Relaxed structures: MgGaAlSe2TeS

In MgGaAlSe2TeS, every Mg atom was replaced by Ca, Zn or Cd. Each began in the structure of MgGaAlSe2TeS, and the atoms and the lattice relaxed within its symmetry.

MgGaAlSe2TeS (P1), relaxed in PBEsol (VASP):
21
Lattice="-4.0498 -5.3343 0.0538 -0.1461 0.0279 -8.2384 8.1407 -5.4073 -4.1694" pbc="T T T"
Te 3.809 -6.987 -10.437
Se 2.094 -9.324 -8.268
Ga -0.034 -5.508 -8.109
Mg 3.983 -5.403 -8.129
Se -1.976 -4.055 -8.119
Se 1.833 -3.965 -8.115
Mg -0.164 -0.029 -8.064
S 0.065 -6.91 -6.28
Al 2.033 -8.059 -6.217
S 3.96 -6.855 -6.135
Al -2.011 -2.762 -6.098
S -0.162 -1.443 -6.043
Mg -0.044 -5.503 -4.268
Ga 4.009 -5.463 -4.291
Se 2.071 -3.996 -4.247
Se 5.958 -4.014 -4.24
Ga -0.094 -0.104 -4.158
Se -2.163 -4.031 -4.055
Al 1.988 -2.977 -2.061
Te -0.272 -1.674 -2.099
Te 0.215 -7.055 -1.966

ZnGaAlSe2TeS (P1), relaxed in PBEsol (VASP):
21
Lattice="-3.9055 -5.4195 0.0564 -0.1104 0.0122 -7.9384 7.8614 -5.4995 -4.0586" pbc="T T T"
Te 3.701 -7.076 -9.986
Se 1.949 -9.515 -8.02
Zn 3.859 -5.532 -7.865
Se -1.971 -4.144 -7.902
Ga -0.037 -5.607 -7.816
Se 1.859 -4.09 -7.781
Zn -0.12 -0.084 -7.823
Al 1.968 -8.191 -5.992
S 0.009 -7.006 -5.982
S 3.874 -6.94 -5.988
Al -1.872 -2.816 -5.897
S -0.053 -1.441 -5.91
Se 1.94 -4.101 -4.167
Zn -0.008 -5.615 -4.102
Ga 3.901 -5.543 -4.144
Se 1.951 -9.523 -3.973
Ga -0.07 -0.091 -4.03
Se -1.966 -4.141 -3.883
Te 0.215 -7.132 -1.98
Al 1.895 -3.044 -2.003
Te -0.314 -1.659 -1.97

CdGaAlSe2TeS (P1), relaxed in PBEsol (VASP):
21
Lattice="-4.059 -5.3662 0.0553 -0.1388 0.0243 -8.2579 8.1623 -5.4412 -4.1893" pbc="T T T"
Te 3.815 -7.057 -10.494
Se 2.131 -9.353 -8.291
Cd 4.001 -5.462 -8.205
Se -1.948 -4.057 -8.151
Cd -0.15 -0.07 -8.159
Ga -0.021 -5.532 -8.114
Se 1.822 -3.956 -8.128
S 0.066 -6.968 -6.317
Al 2.041 -8.104 -6.221
S 3.983 -6.922 -6.111
Al -2.014 -2.786 -6.112
S -0.154 -1.485 -6.032
Ga 4.024 -5.486 -4.304
Se 2.116 -3.98 -4.27
Cd -0.038 -5.539 -4.216
Se 5.956 -4.015 -4.233
Ga -0.103 -0.108 -4.182
Se -2.205 -4.036 -4.057
Te -0.289 -1.724 -2.15
Al 1.999 -2.992 -2.071
Te 0.23 -7.113 -1.934

CdGaAlSe2TeS (P1), held on the lattice of MgGaAlSe2TeS, relaxed in PBEsol (VASP):
21
Lattice="-4.0499 -5.3342 0.0538 -0.146 0.0277 -8.2383 8.1409 -5.4073 -4.1696" pbc="T T T"
Te 3.791 -7.014 -10.463
Se 2.118 -9.293 -8.274
Cd 3.981 -5.425 -8.176
Ga -0.027 -5.494 -8.091
Se -1.953 -4.025 -8.139
Se 1.81 -3.917 -8.094
Cd -0.156 -0.068 -8.137
S 0.053 -6.929 -6.298
Al 2.032 -8.055 -6.202
S 3.979 -6.889 -6.092
Al -2.015 -2.765 -6.098
S -0.145 -1.485 -6.018
Ga 4.01 -5.453 -4.291
Se 2.108 -3.944 -4.267
Cd -0.044 -5.499 -4.203
Se 5.94 -3.988 -4.21
Ga -0.105 -0.108 -4.172
Se -2.207 -4.001 -4.039
Al 1.993 -2.972 -2.062
Te -0.298 -1.718 -2.143
Te 0.236 -7.073 -1.929
